Relaxed structures: ZnGeCl6

In a sheet of ZnGeCl6, every Ge atom was replaced by Si, Sn or Pb. Each began in the structure of ZnGeCl6, and the atoms and the in-plane lattice relaxed within its symmetry.

A sheet of ZnGeCl6, relaxed in PBEsol (VASP):
8
Lattice="6.0579 -0.005 0 -3.0247 5.2488 0 0 0 15.7415" pbc="T T F"
Cl 2.52 0.707 6.524
Cl -0.643 2.711 6.524
Cl 2.674 4.448 6.524
Zn 4.544 0.871 7.871
Ge -1.511 4.373 7.871
Cl 0.511 0.708 9.218
Cl 3.677 2.707 9.218
Cl 0.362 4.45 9.218

A sheet of ZnSiCl6, relaxed in PBEsol (VASP):
8
Lattice="5.9812 -0.0049 0 -2.9864 5.1823 0 0 0 15.6476" pbc="T T F"
Cl 2.442 0.662 6.52
Cl -0.643 2.734 6.52
Cl 2.693 4.37 6.52
Zn 4.487 0.86 7.824
Si -1.492 4.318 7.824
Cl 0.549 0.664 9.128
Cl 3.638 2.73 9.128
Cl 0.304 4.372 9.128

A sheet of ZnSnCl6, relaxed in PBEsol (VASP):
8
Lattice="6.2313 -0.0051 0 -3.1112 5.399 0 0 0 15.8123" pbc="T T F"
Cl 2.671 0.773 6.501
Cl -0.662 2.697 6.501
Cl 2.671 4.621 6.501
Zn 4.674 0.896 7.906
Sn -1.554 4.498 7.906
Cl 0.446 0.774 9.312
Cl 3.782 2.693 9.312
Cl 0.452 4.623 9.312

A sheet of ZnPbCl6, relaxed in PBEsol (VASP):
8
Lattice="6.3415 -0.0052 0 -3.1663 5.4945 0 0 0 15.8606" pbc="T T F"
Cl 2.775 0.817 6.492
Cl -0.675 2.68 6.492
Cl 2.663 4.737 6.492
Zn 4.757 0.911 7.93
Pb -1.582 4.578 7.93
Cl 0.397 0.819 9.369
Cl 3.851 2.676 9.369
Cl 0.515 4.739 9.369

A sheet of ZnSnCl6, held on the lattice of ZnGeCl6, relaxed in PBEsol (VASP):
8
Lattice="6.058 -0.005 0 -3.0247 5.2489 0 0 0 15.7415" pbc="T T F"
Cl 2.574 0.803 6.448
Cl -0.587 2.616 6.448
Cl 2.563 4.447 6.448
Zn 4.544 0.871 7.871
Sn -1.511 4.373 7.871
Cl 0.456 0.805 9.293
Cl 3.62 2.612 9.293
Cl 0.473 4.449 9.293
